Relaxed structures: LiMgBi

In LiMgBi, every Mg atom was replaced by Ca or Pb. Each began in the structure of LiMgBi, and the atoms and the lattice relaxed within its symmetry.

LiMgBi (F-43m), relaxed in LDA (VASP):
{"group": "F-43m", "cell": {"a": 6.668}, "sites": [["Bi", "4c", 0.25, 0.25, 0.25], ["Li", "4a", 0, 0, 0], ["Mg", "4b", 0, 0, 0.5]]}

LiMgBi (F-43m), relaxed in revPBE (GPAW):
{"group": "F-43m", "cell": {"a": 6.884}, "sites": [["Bi", "4c", 0.25, 0.25, 0.25], ["Li", "4a", 0, 0, 0], ["Mg", "4b", 0, 0, 0.5]]}

LiMgBi (F-43m), relaxed in PBEsol (SIESTA):
{"group": "F-43m", "cell": {"a": 6.783}, "sites": [["Bi", "4c", 0.25, 0.25, 0.25], ["Li", "4a", 0, 0, 0], ["Mg", "4b", 0, 0, 0.5]]}

LiCaBi (F-43m), relaxed in revPBE (GPAW):
{"group": "F-43m", "cell": {"a": 7.325}, "sites": [["Bi", "4c", 0.25, 0.25, 0.25], ["Ca", "4b", 0, 0, 0.5], ["Li", "4a", 0, 0, 0]]}

LiCaBi (F-43m), relaxed in r2SCAN (GPAW):
{"group": "F-43m", "cell": {"a": 7.236}, "sites": [["Bi", "4c", 0.25, 0.25, 0.25], ["Ca", "4b", 0, 0, 0.5], ["Li", "4a", 0, 0, 0]]}

LiCaBi (F-43m), relaxed in PBEsol (SIESTA):
{"group": "F-43m", "cell": {"a": 7.164}, "sites": [["Bi", "4c", 0.25, 0.25, 0.25], ["Ca", "4b", 0, 0, 0.5], ["Li", "4a", 0, 0, 0]]}

LiPbBi (F-43m), unstable to distortion according to a learned potential, relaxed in revPBE (GPAW):
{"group": "F-43m", "cell": {"a": 7.475}, "sites": [["Bi", "4c", 0.25, 0.25, 0.25], ["Li", "4a", 0, 0, 0], ["Pb", "4b", 0, 0, 0.5]]}

LiPbBi (F-43m), unstable to distortion according to a learned potential, relaxed in r2SCAN (GPAW):
{"group": "F-43m", "cell": {"a": 7.38}, "sites": [["Bi", "4c", 0.25, 0.25, 0.25], ["Li", "4a", 0, 0, 0], ["Pb", "4b", 0, 0, 0.5]]}

LiPbBi (F-43m), unstable to distortion according to a learned potential, relaxed in PBEsol (SIESTA):
{"group": "F-43m", "cell": {"a": 7.328}, "sites": [["Bi", "4c", 0.25, 0.25, 0.25], ["Li", "4a", 0, 0, 0], ["Pb", "4b", 0, 0, 0.5]]}
